Relaxed structures: Cd4Se3Te

Shear strain was applied to Cd4Se3Te between [010] and [100]. The strain is the decrease of the right angle between them, in hundredths of a radian. Indices refer to the conventional cell of the ordered crystal (Cm). On the cubic axes of the simpler crystal in which Se and Te aren't told apart, [010] is of the type <110> and [100] is of the type <332>. Only the atoms relaxed in the strained cells.

Cd4Se3Te (Cm), relaxed in r2SCAN (VASP):
{"group": "Cm", "cell": {"a": 14.641, "b": 4.419, "c": 7.639, "beta": 100.13}, "sites": [["Cd", "2a", 0.2475, 0, 0.7498], ["Cd", "2a", 0.2603, 0.5, 0.2535], ["Cd", "2a", 0.4939, 0.5, 0.9845], ["Cd", "2a", 0.4983, 0, 0.5121], ["Se", "2a", 0.0623, 0, 0.6861], ["Se", "2a", 0.3095, 0.5, 0.9318], ["Se", "2a", 0.314, 0, 0.4435], ["Te", "2a", 0.0643, 0.5, 0.1887]]}

Cd4Se3Te (Cm), relaxed in WC (SIESTA):
{"group": "Cm", "cell": {"a": 14.595, "b": 4.404, "c": 7.617, "beta": 100.09}, "sites": [["Cd", "2a", 0.2475, 0, 0.7504], ["Cd", "2a", 0.2604, 0.5, 0.2535], ["Cd", "2a", 0.4941, 0.5, 0.9847], ["Cd", "2a", 0.4981, 0, 0.5114], ["Se", "2a", 0.0623, 0, 0.6858], ["Se", "2a", 0.3095, 0.5, 0.9319], ["Se", "2a", 0.3137, 0, 0.4437], ["Te", "2a", 0.0645, 0.5, 0.1886]]}

Cd4Se3Te (Cm), +1.12% shear strain between [010] and [100], relaxed in r2SCAN (VASP):
8
Lattice="-2.1683 7.3082 0.0018 2.2503 7.3329 0.0018 -0.0075 -1.3425 -7.5203" pbc="T T T"
Cd 0.076 13.23 -7.4
Se 0.058 10.601 -7.005
Cd 0.019 2.617 -5.638
Se -0.004 -0.008 -5.16
Cd 0.039 6.608 -3.849
Se 0.021 4.002 -3.334
Cd 0.065 10.792 -1.904
Te 0.039 8.008 -1.417

Cd4Se3Te (Cm), +1.12% shear strain between [010] and [100], relaxed in PBEsol (Quantum ESPRESSO):
8
Lattice="-2.1505 7.2479 0.0005 2.2318 7.2724 0.0005 -0.0074 -1.3302 -7.4609" pbc="T T T"
Cd 0.074 13.122 -7.341
Se 0.057 10.515 -6.952
Cd 0.019 2.597 -5.596
Se -0.004 -0.006 -5.117
Cd 0.039 6.55 -3.821
Se 0.022 3.966 -3.308
Cd 0.065 10.706 -1.891
Te 0.038 7.944 -1.409

Cd4Se3Te (Cm), +1.12% shear strain between [010] and [100], relaxed in WC (SIESTA):
8
Lattice="-2.1612 7.2853 -0.0008 2.243 7.31 -0.0009 -0.0075 -1.3356 -7.499" pbc="T T T"
Cd 0.075 13.194 -7.387
Se 0.057 10.572 -6.989
Cd 0.018 2.609 -5.627
Se -0.004 -0.007 -5.143
Cd 0.04 6.586 -3.836
Se 0.022 3.985 -3.327
Cd 0.065 10.76 -1.902
Te 0.039 7.988 -1.416

Cd4Se3Te (Cm), +2.25% shear strain between [010] and [100], relaxed in r2SCAN (VASP):
8
Lattice="-2.127 7.2957 0.0017 2.2917 7.3454 0.0018 -0.0151 -1.3425 -7.5203" pbc="T T T"
Cd 0.151 13.23 -7.4
Se 0.116 10.601 -7.005
Cd 0.038 2.617 -5.639
Se -0.009 -0.008 -5.159
Cd 0.078 6.608 -3.849
Se 0.043 4.002 -3.335
Cd 0.131 10.792 -1.904
Te 0.079 8.008 -1.417

Cd4Se3Te (Cm), +2.25% shear strain between [010] and [100], relaxed in PBEsol (Quantum ESPRESSO):
8
Lattice="-2.1094 7.2355 0.0005 2.2728 7.2848 0.0005 -0.015 -1.3302 -7.4609" pbc="T T T"
Cd 0.149 13.122 -7.341
Se 0.115 10.515 -6.952
Cd 0.038 2.597 -5.596
Se -0.009 -0.006 -5.117
Cd 0.078 6.55 -3.821
Se 0.044 3.966 -3.308
Cd 0.131 10.706 -1.891
Te 0.077 7.944 -1.408

Cd4Se3Te (Cm), +2.25% shear strain between [010] and [100], relaxed in WC (SIESTA):
8
Lattice="-2.12 7.2729 -0.0008 2.2842 7.3224 -0.0009 -0.015 -1.3356 -7.499" pbc="T T T"
Cd 0.147 13.194 -7.387
Se 0.116 10.572 -6.989
Cd 0.039 2.609 -5.627
Se -0.01 -0.007 -5.143
Cd 0.077 6.585 -3.836
Se 0.047 3.985 -3.327
Cd 0.136 10.76 -1.901
Te 0.075 7.988 -1.417

Cd4Se3Te (Cm), +3.38% shear strain between [010] and [100], relaxed in r2SCAN (VASP):
8
Lattice="-2.0856 7.2832 0.0017 2.3331 7.3579 0.0018 -0.0227 -1.3425 -7.5203" pbc="T T T"
Cd 0.227 13.23 -7.399
Se 0.174 10.6 -7.005
Cd 0.057 2.616 -5.639
Se -0.013 -0.008 -5.159
Cd 0.118 6.608 -3.848
Se 0.065 4.002 -3.335
Cd 0.197 10.792 -1.904
Te 0.118 8.009 -1.417

Cd4Se3Te (Cm), +3.38% shear strain between [010] and [100], relaxed in PBEsol (Quantum ESPRESSO):
8
Lattice="-2.0684 7.2231 0.0005 2.3138 7.2972 0.0005 -0.0225 -1.3302 -7.4609" pbc="T T T"
Cd 0.223 13.122 -7.34
Se 0.173 10.515 -6.952
Cd 0.057 2.597 -5.596
Se -0.013 -0.006 -5.117
Cd 0.117 6.55 -3.821
Se 0.066 3.966 -3.309
Cd 0.197 10.706 -1.891
Te 0.115 7.944 -1.408

Cd4Se3Te (Cm), +3.38% shear strain between [010] and [100], relaxed in WC (SIESTA):
8
Lattice="-2.0788 7.2604 -0.0008 2.3254 7.3349 -0.0009 -0.0226 -1.3356 -7.499" pbc="T T T"
Cd 0.222 13.194 -7.386
Se 0.174 10.571 -6.99
Cd 0.058 2.609 -5.627
Se -0.015 -0.007 -5.143
Cd 0.116 6.586 -3.836
Se 0.069 3.986 -3.327
Cd 0.202 10.76 -1.902
Te 0.114 7.988 -1.416
